Relaxed structures: TaAl3

Films of TaAl3 with (100) faces were cut to different thicknesses. Each has the bulk's composition, and bare surfaces. The in-plane lattice was held at the bulk's, and all atoms relaxed.

The (100) surface of TaAl3 (I4/mmm), 3.9 Å film, relaxed in PBE (VASP):
8
Lattice="3.8586 0 0 0 8.5675 0 0 0 14.9307" pbc="T T F"
Al 1.929 0 6.524
Al 0 2.186 6.514
Al 0 6.382 6.514
Ta 1.929 4.284 6.586
Ta 0 0 8.345
Al 1.929 2.098 8.416
Al 0 4.284 8.407
Al 1.929 6.469 8.416

The (100) surface of TaAl3 (I4/mmm), 5.8 Å film, relaxed in PBE (VASP):
12
Lattice="3.8586 0 0 0 8.5675 0 0 0 16.8614" pbc="T T F"
Al 1.929 0 6.524
Al 0 2.222 6.476
Al 0 6.346 6.476
Ta 1.929 4.284 6.563
Ta 0 0 8.431
Al 1.929 2.154 8.431
Al 0 4.284 8.431
Al 1.929 6.414 8.431
Al 1.929 0 10.338
Ta 1.929 4.284 10.298
Al 0 2.222 10.386
Al 0 6.346 10.386

The (100) surface of TaAl3 (I4/mmm), 7.7 Å film, relaxed in PBE (VASP):
16
Lattice="3.8586 0 0 0 8.5675 0 0 0 18.7921" pbc="T T F"
Al 1.929 0 6.454
Al 0 2.207 6.481
Al 0 6.36 6.481
Ta 1.929 4.284 6.623
Ta 0 0 8.393
Al 1.929 2.131 8.401
Al 1.929 6.436 8.401
Al 0 4.284 8.48
Al 1.929 0 10.312
Al 0 2.153 10.391
Ta 1.929 4.284 10.4
Al 0 6.415 10.391
Ta 0 0 12.169
Al 1.929 2.077 12.311
Al 0 4.284 12.339
Al 1.929 6.491 12.311

The (100) surface of TaAl3 (I4/mmm), 9.7 Å film, relaxed in PBE (VASP):
20
Lattice="3.8586 0 0 0 8.5675 0 0 0 20.7228" pbc="T T F"
Al 1.929 0 6.493
Al 0 2.211 6.476
Al 0 6.357 6.476
Ta 1.929 4.284 6.606
Ta 0 0 8.431
Al 1.929 2.143 8.397
Al 0 4.284 8.438
Al 1.929 6.424 8.397
Al 1.929 0 10.361
Al 0 2.151 10.361
Ta 1.929 4.284 10.361
Al 0 6.416 10.361
Ta 0 0 12.292
Al 1.929 2.143 12.325
Al 0 4.284 12.285
Al 1.929 6.424 12.325
Ta 1.929 4.284 14.117
Al 1.929 0 14.23
Al 0 2.211 14.247
Al 0 6.357 14.247
